Fe2RuPd2Ni3 (Pmm2)

Fe2RuPd2Ni3 was built from Fe2CoPd2Ni3 (Pmm2; itself made from Ni3Fe by substitution) by replacing Co by Ru.

We optimised the atoms and lattice with plane-wave PBE in VASP, keeping the symmetry. For comparison we relaxed it with the machine-learned potential PET-OMat-S.

Computing times, on virtual CPUs of a shared server
Method | k-points | One run
PBE (VASP) | 9×9×5 | 4.3 min on 6 CPUs
PET-OMat-S | n/a | under 1 s on 1 CPU
One run is the wall time to compute the 8-atom cell from scratch, at fixed geometry with those k-points, plus any analysis of its bands, orbitals and charges, which differs between methods.

The density of states is a broadened average over interpolated bands, and can be 20% or more from the value at the Fermi level itself. The spins were started parallel, and another order may lie lower.

Orthorhombic, Pmm2 (No. 25), with a = 3.729 Å, b = 3.807 Å, c = 7.205 Å
Fe 1a (0, 0, 0.987), 1a (0, 0, 0.512)
Ru 1c (1/2, 0, 0.238)
Ni 1d (1/2, 1/2, 0.988), 1b (0, 1/2, 0.761), 1c (1/2, 0, 0.760)
Pd 1b (0, 1/2, 0.239), 1d (1/2, 1/2, 0.515)

Property | Method and value
Formation energy (eV/atom) | PBE gives 0.055, PET-OMat-S gives 0.050
Spin moment per atom (μB) | PBE gives 1.17
Volume per atom (Å³) | PBE gives 12.79, PET-OMat-S gives 12.68
Bulk modulus (GPa) | PET-OMat-S gives 145
Density of states at E_F (states/eV per atom) | PBE gives 1.07

It has no band gap in PBE.

At 0 K, PET-OMat-S finds no imaginary vibration in a supercell of 32 atoms. In PBE it is unstable against its elements.